Relaxed structures: Hf2NbCN2

In Hf2NbCN2, one Hf atom in 10 (next to 4 C and 2 N) was replaced by Ti, Zr or Ta. All runs used one cell of 30 atoms, in which the atoms and the lattice relaxed.

Ti substituting for Hf (next to 4 C and 2 N) in Hf2NbCN2 (I4mm), 1 in 10, relaxed in r2SCAN:
{"group": "I4", "cell": {"a": 7.113, "c": 13.59}, "sites": [["C", "2a", 0, 0, 0.5011], ["C", "8c", 0.099, 0.7056, 0.0005], ["Hf", "2a", 0, 0, 0.6635], ["Hf", "8c", 0.0988, 0.702, 0.1646], ["Hf", "8c", 0.1008, 0.6986, 0.4953], ["N", "2a", 0, 0, 0.1685], ["N", "2a", 0, 0, 0.8331], ["N", "8c", 0.0966, 0.6962, 0.3312], ["N", "8c", 0.0999, 0.7, 0.6684], ["Nb", "2a", 0, 0, 0.3398], ["Nb", "8c", 0.1008, 0.7079, 0.8401], ["Ti", "2a", 0, 0, 0.9936]]}

Ti substituting for Hf (next to 4 C and 2 N) in Hf2NbCN2 (I4mm), 1 in 10, relaxed in PBEsol:
{"group": "I4", "cell": {"a": 7.07, "c": 13.483}, "sites": [["C", "2a", 0, 0, 0.5004], ["C", "8c", 0.099, 0.7063, 0.9999], ["Hf", "2a", 0, 0, 0.6648], ["Hf", "8c", 0.0991, 0.702, 0.1653], ["Hf", "8c", 0.1002, 0.6985, 0.496], ["N", "2a", 0, 0, 0.1672], ["N", "2a", 0, 0, 0.8345], ["N", "8c", 0.0967, 0.6965, 0.3319], ["N", "8c", 0.0998, 0.6998, 0.6681], ["Nb", "2a", 0, 0, 0.3384], ["Nb", "8c", 0.1008, 0.7074, 0.8387], ["Ti", "2a", 0, 0, 0.9947]]}

Zr substituting for Hf (next to 4 C and 2 N) in Hf2NbCN2 (I4mm), 1 in 10, relaxed in r2SCAN:
{"group": "I4", "cell": {"a": 7.156, "c": 13.627}, "sites": [["C", "2a", 0, 0, 0.5015], ["C", "8c", 0.1002, 0.6975, 0.001], ["Hf", "2a", 0, 0, 0.6662], ["Hf", "8c", 0.0996, 0.7003, 0.1648], ["Hf", "8c", 0.1004, 0.7005, 0.4956], ["N", "2a", 0, 0, 0.1693], ["N", "2a", 0, 0, 0.8294], ["N", "8c", 0.1004, 0.7, 0.6686], ["N", "8c", 0.105, 0.7052, 0.3311], ["Nb", "2a", 0, 0, 0.3395], ["Nb", "8c", 0.0951, 0.6915, 0.8391], ["Zr", "2a", 0, 0, 0.9937]]}

Zr substituting for Hf (next to 4 C and 2 N) in Hf2NbCN2 (I4mm), 1 in 10, relaxed in PBEsol:
{"group": "I4", "cell": {"a": 7.11, "c": 13.526}, "sites": [["C", "2a", 0, 0, 0.5006], ["C", "8c", 0.1002, 0.6976, 0.0002], ["Hf", "2a", 0, 0, 0.6662], ["Hf", "8c", 0.0998, 0.7001, 0.1656], ["Hf", "8c", 0.1006, 0.7005, 0.4962], ["N", "2a", 0, 0, 0.1692], ["N", "2a", 0, 0, 0.8303], ["N", "8c", 0.1002, 0.7001, 0.6684], ["N", "8c", 0.1032, 0.703, 0.3318], ["Nb", "2a", 0, 0, 0.3382], ["Nb", "8c", 0.0973, 0.6948, 0.8379], ["Zr", "2a", 0, 0, 0.9949]]}

Ta substituting for Hf (next to 4 C and 2 N) in Hf2NbCN2 (I4mm), 1 in 10, relaxed in r2SCAN:
{"group": "I4", "cell": {"a": 7.126, "c": 13.605}, "sites": [["C", "2a", 0, 0, 0.5013], ["C", "8c", 0.0996, 0.704, 0.0015], ["Hf", "2a", 0, 0, 0.6636], ["Hf", "8c", 0.0989, 0.6991, 0.4951], ["Hf", "8c", 0.0997, 0.701, 0.1657], ["N", "2a", 0, 0, 0.1667], ["N", "2a", 0, 0, 0.8304], ["N", "8c", 0.0963, 0.696, 0.331], ["N", "8c", 0.1001, 0.6997, 0.6683], ["Nb", "2a", 0, 0, 0.3398], ["Nb", "8c", 0.1022, 0.7066, 0.8398], ["Ta", "2a", 0, 0, 0.9928]]}

Ta substituting for Hf (next to 4 C and 2 N) in Hf2NbCN2 (I4mm), 1 in 10, relaxed in PBEsol:
{"group": "I4", "cell": {"a": 7.085, "c": 13.493}, "sites": [["C", "2a", 0, 0, 0.5006], ["C", "8c", 0.0997, 0.7042, 0.0007], ["Hf", "2a", 0, 0, 0.665], ["Hf", "8c", 0.0987, 0.6989, 0.4959], ["Hf", "8c", 0.0998, 0.701, 0.1663], ["N", "2a", 0, 0, 0.166], ["N", "2a", 0, 0, 0.8321], ["N", "8c", 0.0969, 0.6965, 0.3318], ["N", "8c", 0.1, 0.6996, 0.668], ["Nb", "2a", 0, 0, 0.3381], ["Nb", "8c", 0.102, 0.7054, 0.8383], ["Ta", "2a", 0, 0, 0.9941]]}
